Relaxed structures: Li6AsSb

In Li6AsSb, every Sb atom was replaced by P or Bi. Each began in the structure of Li6AsSb, and the atoms and the lattice relaxed within its symmetry.

Li6AsSb (P-6m2), relaxed in PBEsol (ABINIT):
{"group": "P-6m2", "cell": {"a": 4.496, "c": 8.002}, "sites": [["As", "1f", "2/3", "1/3", 0.5], ["Li", "1a", 0, 0, 0], ["Li", "1b", 0, 0, 0.5], ["Li", "2h", "1/3", "2/3", 0.3427], ["Li", "2i", "2/3", "1/3", 0.1721], ["Sb", "1c", "1/3", "2/3", 0]]}

Li6AsSb (P-6m2), relaxed in LDA (VASP):
{"group": "P-6m2", "cell": {"a": 4.444, "c": 7.906}, "sites": [["As", "1f", "2/3", "1/3", 0.5], ["Li", "1a", 0, 0, 0], ["Li", "1b", 0, 0, 0.5], ["Li", "2h", "1/3", "2/3", 0.3433], ["Li", "2i", "2/3", "1/3", 0.1719], ["Sb", "1c", "1/3", "2/3", 0]]}

Li6AsSb (P-6m2), relaxed in BEEF-vdW (VASP):
{"group": "P-6m2", "cell": {"a": 4.526, "c": 8.041}, "sites": [["As", "1f", "2/3", "1/3", 0.5], ["Li", "1a", 0, 0, 0], ["Li", "1b", 0, 0, 0.5], ["Li", "2h", "1/3", "2/3", 0.3426], ["Li", "2i", "2/3", "1/3", 0.1721], ["Sb", "1c", "1/3", "2/3", 0]]}

Li6AsSb (P-6m2), relaxed in r2SCAN (GPAW):
{"group": "P-6m2", "cell": {"a": 4.54, "c": 8.084}, "sites": [["As", "1f", "2/3", "1/3", 0.5], ["Li", "1a", 0, 0, 0], ["Li", "1b", 0, 0, 0.5], ["Li", "2h", "1/3", "2/3", 0.3426], ["Li", "2i", "2/3", "1/3", 0.1725], ["Sb", "1c", "1/3", "2/3", 0]]}

Li6AsSb (P-6m2), relaxed in HSEsol (VASP):
{"group": "P-6m2", "cell": {"a": 4.484, "c": 7.993}, "sites": [["As", "1f", "2/3", "1/3", 0.5], ["Li", "1a", 0, 0, 0], ["Li", "1b", 0, 0, 0.5], ["Li", "2h", "1/3", "2/3", 0.3433], ["Li", "2i", "2/3", "1/3", 0.1723], ["Sb", "1c", "1/3", "2/3", 0]]}

Li6AsSb (P-6m2), relaxed in WC (SIESTA):
{"group": "P-6m2", "cell": {"a": 4.542, "c": 8.091}, "sites": [["As", "1f", "2/3", "1/3", 0.5], ["Li", "1a", 0, 0, 0], ["Li", "1b", 0, 0, 0.5], ["Li", "2h", "1/3", "2/3", 0.3419], ["Li", "2i", "2/3", "1/3", 0.1725], ["Sb", "1c", "1/3", "2/3", 0]]}

Li6AsP (P-6m2), relaxed in PBEsol (ABINIT):
{"group": "P-6m2", "cell": {"a": 4.269, "c": 7.625}, "sites": [["As", "1f", "2/3", "1/3", 0.5], ["Li", "1a", 0, 0, 0], ["Li", "1b", 0, 0, 0.5], ["Li", "2h", "1/3", "2/3", 0.3309], ["Li", "2i", "2/3", "1/3", 0.1625], ["P", "1c", "1/3", "2/3", 0]]}

Li6AsP (P-6m2), relaxed in LDA (VASP):
{"group": "P-6m2", "cell": {"a": 4.219, "c": 7.53}, "sites": [["As", "1f", "2/3", "1/3", 0.5], ["Li", "1a", 0, 0, 0], ["Li", "1b", 0, 0, 0.5], ["Li", "2h", "1/3", "2/3", 0.3314], ["Li", "2i", "2/3", "1/3", 0.1621], ["P", "1c", "1/3", "2/3", 0]]}

Li6AsP (P-6m2), relaxed in BEEF-vdW (VASP):
{"group": "P-6m2", "cell": {"a": 4.279, "c": 7.632}, "sites": [["As", "1f", "2/3", "1/3", 0.5], ["Li", "1a", 0, 0, 0], ["Li", "1b", 0, 0, 0.5], ["Li", "2h", "1/3", "2/3", 0.331], ["Li", "2i", "2/3", "1/3", 0.162], ["P", "1c", "1/3", "2/3", 0]]}

Li6AsP (P-6m2), relaxed in r2SCAN (GPAW):
{"group": "P-6m2", "cell": {"a": 4.309, "c": 7.695}, "sites": [["As", "1f", "2/3", "1/3", 0.5], ["Li", "1a", 0, 0, 0], ["Li", "1b", 0, 0, 0.5], ["Li", "2h", "1/3", "2/3", 0.3309], ["Li", "2i", "2/3", "1/3", 0.1627], ["P", "1c", "1/3", "2/3", 0]]}

Li6AsP (P-6m2), relaxed in WC (SIESTA):
{"group": "P-6m2", "cell": {"a": 4.323, "c": 7.721}, "sites": [["As", "1f", "2/3", "1/3", 0.5], ["Li", "1a", 0, 0, 0], ["Li", "1b", 0, 0, 0.5], ["Li", "2h", "1/3", "2/3", 0.3298], ["Li", "2i", "2/3", "1/3", 0.1636], ["P", "1c", "1/3", "2/3", 0]]}

Li6AsBi (P-6m2), relaxed in PBEsol (ABINIT):
{"group": "P-6m2", "cell": {"a": 4.553, "c": 8.095}, "sites": [["As", "1f", "2/3", "1/3", 0.5], ["Bi", "1c", "1/3", "2/3", 0], ["Li", "1a", 0, 0, 0], ["Li", "1b", 0, 0, 0.5], ["Li", "2h", "1/3", "2/3", 0.3447], ["Li", "2i", "2/3", "1/3", 0.1757]]}

Li6AsBi (P-6m2), relaxed in LDA (VASP):
{"group": "P-6m2", "cell": {"a": 4.501, "c": 8.0}, "sites": [["As", "1f", "2/3", "1/3", 0.5], ["Bi", "1c", "1/3", "2/3", 0], ["Li", "1a", 0, 0, 0], ["Li", "1b", 0, 0, 0.5], ["Li", "2h", "1/3", "2/3", 0.3454], ["Li", "2i", "2/3", "1/3", 0.1755]]}

Li6AsBi (P-6m2), relaxed in BEEF-vdW (VASP):
{"group": "P-6m2", "cell": {"a": 4.587, "c": 8.151}, "sites": [["As", "1f", "2/3", "1/3", 0.5], ["Bi", "1c", "1/3", "2/3", 0], ["Li", "1a", 0, 0, 0], ["Li", "1b", 0, 0, 0.5], ["Li", "2h", "1/3", "2/3", 0.3459], ["Li", "2i", "2/3", "1/3", 0.1753]]}

Li6AsBi (P-6m2), relaxed in r2SCAN (GPAW):
{"group": "P-6m2", "cell": {"a": 4.596, "c": 8.176}, "sites": [["As", "1f", "2/3", "1/3", 0.5], ["Bi", "1c", "1/3", "2/3", 0], ["Li", "1a", 0, 0, 0], ["Li", "1b", 0, 0, 0.5], ["Li", "2h", "1/3", "2/3", 0.3445], ["Li", "2i", "2/3", "1/3", 0.1758]]}

Li6AsBi (P-6m2), relaxed in HSEsol (VASP):
{"group": "P-6m2", "cell": {"a": 4.533, "c": 8.07}, "sites": [["As", "1f", "2/3", "1/3", 0.5], ["Bi", "1c", "1/3", "2/3", 0], ["Li", "1a", 0, 0, 0], ["Li", "1b", 0, 0, 0.5], ["Li", "2h", "1/3", "2/3", 0.3449], ["Li", "2i", "2/3", "1/3", 0.1759]]}

Li6AsBi (P-6m2), relaxed in WC (SIESTA):
{"group": "P-6m2", "cell": {"a": 4.598, "c": 8.181}, "sites": [["As", "1f", "2/3", "1/3", 0.5], ["Bi", "1c", "1/3", "2/3", 0], ["Li", "1a", 0, 0, 0], ["Li", "1b", 0, 0, 0.5], ["Li", "2h", "1/3", "2/3", 0.3439], ["Li", "2i", "2/3", "1/3", 0.1759]]}
